Relaxed structures: Au2CuAlTe4

Hydrostatic pressure was applied to Au2CuAlTe4. The atoms and the lattice relaxed at each pressure.

Au2CuAlTe4 (Aem2), at 0.5 GPa, relaxed in r2SCAN (VASP):
{"group": "Aem2", "cell": {"a": 8.629, "b": 8.6, "c": 12.23}, "sites": [["Al", "4c", 0.242, 0.25, 0.2498], ["Au", "4b", 0.5, 0, 0.4984], ["Au", "4c", 0.2395, 0.25, 0.7496], ["Cu", "4a", 0, 0, 0.0009], ["Te", "4c", 0.006, 0.25, 0.1135], ["Te", "4c", 0.4974, 0.25, 0.1312], ["Te", "8d", 0.2384, 0.0045, 0.3783]]}

Au2CuAlTe4 (Aem2), at 0.5 GPa, relaxed in PBEsol (VASP):
{"group": "Aem2", "cell": {"a": 8.556, "b": 8.532, "c": 12.182}, "sites": [["Al", "4c", 0.2417, 0.25, 0.2498], ["Au", "4b", 0.5, 0, 0.4984], ["Au", "4c", 0.2387, 0.25, 0.7496], ["Cu", "4a", 0, 0, 0.0012], ["Te", "4c", 0.0042, 0.25, 0.1122], ["Te", "4c", 0.4994, 0.25, 0.1304], ["Te", "8d", 0.2382, 0.0026, 0.3792]]}

Au2CuAlTe4 (Aem2), at 1 GPa, relaxed in r2SCAN (VASP):
{"group": "Aem2", "cell": {"a": 8.605, "b": 8.574, "c": 12.201}, "sites": [["Al", "4c", 0.2419, 0.25, 0.2497], ["Au", "4b", 0.5, 0, 0.4984], ["Au", "4c", 0.2392, 0.25, 0.7496], ["Cu", "4a", 0, 0, 0.001], ["Te", "4c", 0.0061, 0.25, 0.1133], ["Te", "4c", 0.4975, 0.25, 0.1313], ["Te", "8d", 0.2383, 0.0045, 0.3784]]}

Au2CuAlTe4 (Aem2), at 1 GPa, relaxed in PBEsol (VASP):
{"group": "Aem2", "cell": {"a": 8.533, "b": 8.507, "c": 12.157}, "sites": [["Al", "4c", 0.2416, 0.25, 0.2497], ["Au", "4b", 0.5, 0, 0.4984], ["Au", "4c", 0.2383, 0.25, 0.7496], ["Cu", "4a", 0, 0, 0.0012], ["Te", "4c", 0.0045, 0.25, 0.112], ["Te", "4c", 0.4995, 0.25, 0.1306], ["Te", "8d", 0.2381, 0.0027, 0.3793]]}

Au2CuAlTe4 (Aem2), at 1.5 GPa, relaxed in r2SCAN (VASP):
{"group": "Aem2", "cell": {"a": 8.584, "b": 8.549, "c": 12.174}, "sites": [["Al", "4c", 0.2419, 0.25, 0.2497], ["Au", "4b", 0.5, 0, 0.4983], ["Au", "4c", 0.2389, 0.25, 0.7495], ["Cu", "4a", 0, 0, 0.0011], ["Te", "4c", 0.0063, 0.25, 0.1132], ["Te", "4c", 0.4976, 0.25, 0.1314], ["Te", "8d", 0.2381, 0.0046, 0.3784]]}

Au2CuAlTe4 (Aem2), at 1.5 GPa, relaxed in PBEsol (VASP):
{"group": "Aem2", "cell": {"a": 8.511, "b": 8.482, "c": 12.134}, "sites": [["Al", "4c", 0.2417, 0.25, 0.2497], ["Au", "4b", 0.5, 0, 0.4983], ["Au", "4c", 0.2378, 0.25, 0.7495], ["Cu", "4a", 0, 0, 0.0012], ["Te", "4c", 0.0048, 0.25, 0.1118], ["Te", "4c", 0.4997, 0.25, 0.1308], ["Te", "8d", 0.238, 0.0028, 0.3793]]}
